Relaxed structures: Ni6In2SnSb

In Ni6In2SnSb, every Ni atom was replaced by Co, Cu, Pd or Au. Each began in the structure of Ni6In2SnSb, and the atoms and the lattice relaxed within its symmetry.

Ni6In2SnSb (P-6m2), relaxed in PBEsol (VASP):
{"group": "P-6m2", "cell": {"a": 4.141, "c": 10.232}, "sites": [["In", "2g", 0, 0, 0.2513], ["Ni", "1a", 0, 0, 0], ["Ni", "1b", 0, 0, 0.5], ["Ni", "2h", "1/3", "2/3", 0.1229], ["Ni", "2h", "1/3", "2/3", 0.3777], ["Sb", "1e", "2/3", "1/3", 0], ["Sn", "1f", "2/3", "1/3", 0.5]]}

Co6In2SnSb (P-6m2), spin-polarized, relaxed in PBEsol (VASP):
{"group": "P-6m2", "cell": {"a": 4.159, "c": 10.057}, "sites": [["Co", "1a", 0, 0, 0], ["Co", "1b", 0, 0, 0.5], ["Co", "2h", "1/3", "2/3", 0.1252], ["Co", "2h", "1/3", "2/3", 0.3758], ["In", "2g", 0, 0, 0.2506], ["Sb", "1e", "2/3", "1/3", 0], ["Sn", "1f", "2/3", "1/3", 0.5]]}

Cu6In2SnSb (P-6m2), unstable to distortion according to a learned potential, relaxed in PBEsol (VASP):
{"group": "P-6m2", "cell": {"a": 4.322, "c": 10.392}, "sites": [["Cu", "1a", 0, 0, 0], ["Cu", "1b", 0, 0, 0.5], ["Cu", "2h", "1/3", "2/3", 0.1302], ["Cu", "2h", "1/3", "2/3", 0.3754], ["In", "2g", 0, 0, 0.252], ["Sb", "1e", "2/3", "1/3", 0], ["Sn", "1f", "2/3", "1/3", 0.5]]}

Pd6In2SnSb (P-6m2), relaxed in PBEsol (VASP):
{"group": "P-6m2", "cell": {"a": 4.395, "c": 11.021}, "sites": [["In", "2g", 0, 0, 0.2512], ["Pd", "1a", 0, 0, 0], ["Pd", "1b", 0, 0, 0.5], ["Pd", "2h", "1/3", "2/3", 0.126], ["Pd", "2h", "1/3", "2/3", 0.3738], ["Sb", "1e", "2/3", "1/3", 0], ["Sn", "1f", "2/3", "1/3", 0.5]]}

Au6In2SnSb (P-6m2), unstable to distortion according to a learned potential, relaxed in PBEsol (VASP):
{"group": "P-6m2", "cell": {"a": 4.706, "c": 11.156}, "sites": [["Au", "1a", 0, 0, 0], ["Au", "1b", 0, 0, 0.5], ["Au", "2h", "1/3", "2/3", 0.1309], ["Au", "2h", "1/3", "2/3", 0.3724], ["In", "2g", 0, 0, 0.2502], ["Sb", "1e", "2/3", "1/3", 0], ["Sn", "1f", "2/3", "1/3", 0.5]]}

Pd6In2SnSb (P-6m2), held on the lattice of Ni6In2SnSb, relaxed in r2SCAN (VASP):
{"group": "P-6m2", "cell": {"a": 4.157, "c": 10.297}, "sites": [["In", "2g", 0, 0, 0.2509], ["Pd", "1a", 0, 0, 0], ["Pd", "1b", 0, 0, 0.5], ["Pd", "2h", "1/3", "2/3", 0.1273], ["Pd", "2h", "1/3", "2/3", 0.3725], ["Sb", "1e", "2/3", "1/3", 0], ["Sn", "1f", "2/3", "1/3", 0.5]]}

Pd6In2SnSb (P-6m2), held on the lattice of Ni6In2SnSb, relaxed in PBEsol (VASP):
{"group": "P-6m2", "cell": {"a": 4.141, "c": 10.232}, "sites": [["In", "2g", 0, 0, 0.2509], ["Pd", "1a", 0, 0, 0], ["Pd", "1b", 0, 0, 0.5], ["Pd", "2h", "1/3", "2/3", 0.1272], ["Pd", "2h", "1/3", "2/3", 0.3726], ["Sb", "1e", "2/3", "1/3", 0], ["Sn", "1f", "2/3", "1/3", 0.5]]}
